Trigonal Ba2CoSn from first principles

This crystal was derived from Ba2PtGa (R3m) by replacing Pt by Co, then replacing Ga by Sn.

Method
We optimised the atoms and lattice with plane-wave r2SCAN in our DFT code, keeping the symmetry. For comparison we relaxed it with the hybrid HSE06 (our DFT code) and PBEsol (our DFT code).

Computing times, on virtual CPUs of a shared AMD EPYC server
Method | k-points | One run
r2SCAN (our DFT code) | 10×10×10 | 2.2 min on 4 CPUs
PBEsol (our DFT code) | 10×10×10 | 3.1 min on 1 CPU
r2SCAN+rVV10 (our DFT code) | 10×10×10 | 1.9 min on 2 CPUs
HSE06 (our DFT code) | 8×8×8 | 84 s on 16 CPUs
One run is the wall time to compute the 4-atom cell from scratch, at fixed geometry with those k-points, plus any analysis of its bands, orbitals and charges, which differs between methods.

r2SCAN tends to overstate a metal's moments. HSE06 tends to make a metal's bands too wide and its moments too large, so a GGA is often nearer to measurement. Bulk Ba2CoSn was computed with parallel spins. At its relaxed geometry under PBEsol, the lower of two antiparallel starts ends within 15 meV per magnetic atom, so the true order is left open. That test may not hold for r2SCAN, which finds much larger moments.

Structure
The crystal is trigonal (R3m). Its primitive cell in extended XYZ format, in Å:
4
Lattice="2.3592 4.0862 0 4.7184 0 0 -2.3592 1.3621 -8.7377" pbc="T T T"
Sn 2.359 1.362 -2.211
Ba 2.359 1.362 -8.684
Ba 2.359 4.086 -4.339
Co 4.718 2.724 -2.195

Stability
At 0 K, r2SCAN finds no imaginary vibration at the zone centre, though the machine-learned potential PET-OMat-S finds almost no stiffness against one strain.

Properties
Property | r2SCAN | HSE06 | PBEsol
Formation energy (eV/atom) | −0.220 | −0.378 | −0.159
Spin moment per atom (μB) | 0.25 | 0.31 | 0.22
Volume per atom (Å³) | 42.12 | 44.01 | 38.20
Bulk modulus (GPa) | n/a | n/a | 15

It has no band gap in r2SCAN. It has none in HSE06 either. LDA in the program VASP disagrees on the spin moment per atom, giving 0.00 μB. Local-orbital vdW-DF-cx in the program SIESTA disagrees on the spin moment per atom, giving 0.06 μB.